Computed properties of GaB5N5Sb (P3m1)

GaB5N5Sb was modelled from AlB5N5P (P3m1; itself made from BN by substitution) by replacing Al by Ga, then replacing P by Sb.

Method
We optimised the atoms and lattice with plane-wave r2SCAN+rVV10 in VASP, keeping the symmetry.

Computing times, on virtual CPUs of a shared Intel Xeon server
Method | k-points | One run
r2SCAN+rVV10 (VASP) | 15×15×2 | 4.7 min on 2 CPUs
r2SCAN (VASP) | 15×15×2 | 20 min on 1 CPU
One run is the wall time to compute the 12-atom cell from scratch, at fixed geometry with those k-points, plus any analysis of its bands, orbitals and charges, which differs between methods.

A machine-learned potential finds that this structure, once disturbed, distorts and gains at least 516 meV per atom. The density of states is a broadened average over interpolated bands, and can be 20% or more from the value at the Fermi level itself.

Structure
{"space_group": "P3m1 (No. 156)", "abc_angstrom": [2.657, 2.657, 19.737], "angles": [90, 90, 120], "sites": [["B", "1c", 0.6667, 0.3333, 0.981], ["B", "1a", 0, 0, 0.1414], ["B", "1c", 0.6667, 0.3333, 0.3047], ["B", "1a", 0, 0, 0.5906], ["B", "1a", 0, 0, 0.8179], ["N", "1a", 0, 0, 0.9821], ["N", "1b", 0.3333, 0.6667, 0.1424], ["N", "1a", 0, 0, 0.3054], ["N", "1a", 0, 0, 0.7361], ["N", "1b", 0.3333, 0.6667, 0.8337], ["Ga", "1c", 0.6667, 0.3333, 0.6797], ["Sb", "1b", 0.3333, 0.6667, 0.4849]]}

Properties
Property | r2SCAN+rVV10
Formation energy (eV/atom) | −0.171
Volume per atom (Å³) | 10.06
Density of states within 0.4 eV of E_F (states/eV per atom) | 0.26

It has no band gap in r2SCAN+rVV10, and the states at the Fermi level are mainly N p.